Orthorhombic Au5Ag6Cu from first principles

The starting structure is a calculated one from the Alexandria database (agm006130872).

How was it computed?
We optimised the atoms and lattice with plane-wave r2SCAN, keeping the symmetry. For comparison we relaxed it with PBEsol and the machine-learned potential PET-OMat-S.

Computing times, on virtual CPUs of a shared AMD EPYC server
Method | k-points | One run
r2SCAN | 8×8×8 | 93 s on 2 CPUs
PBEsol | 8×8×8 | 2 min on 1 CPU
HSE06 | 8×8×8 | 91 s on 16 CPUs
PET-OMat-S | n/a | under 1 s on 1 CPU
One run is the wall time to compute the 12-atom cell from scratch, at fixed geometry with those k-points, plus any analysis of its bands, orbitals and charges, which differs between methods.

The density of states is a broadened average over interpolated bands, and can be 20% or more from the value at the Fermi level itself.

Where are the atoms?
{"space_group": "Immm (No. 71)", "abc_angstrom": [4.013, 8.328, 12.156], "angles": [90, 90, 90], "sites": [["Cu", "2a", 0, 0, 0], ["Ag", "4h", 0.5, 0.2473, 0], ["Ag", "8l", 0, 0.2476, 0.1653], ["Au", "2d", 0, 0.5, 0], ["Au", "4i", 0, 0, 0.3311], ["Au", "4j", 0.5, 0, 0.1578]]}

What does the calculation predict?
Property | r2SCAN | PBEsol | PET-OMat-S
Formation energy (eV/atom) | −0.046 | −0.033 | −0.046
Volume per atom (Å³) | 16.93 | 16.37 | 17.36
Bulk modulus (GPa) | n/a | 145 | 108
Density of states within 0.4 eV of E_F (states/eV per atom) | 0.26 | 0.27 | n/a
Shear modulus (GPa) | n/a | 33 | 23
Debye temperature from elasticity (K) | n/a | 200 | 169
Highest phonon at Γ (cm⁻¹) | n/a | 169 | 151

It has no band gap in r2SCAN. It has none in HSE06 either.

What is known of its stability?
At 0 K, PBEsol finds no imaginary vibration at the zone centre.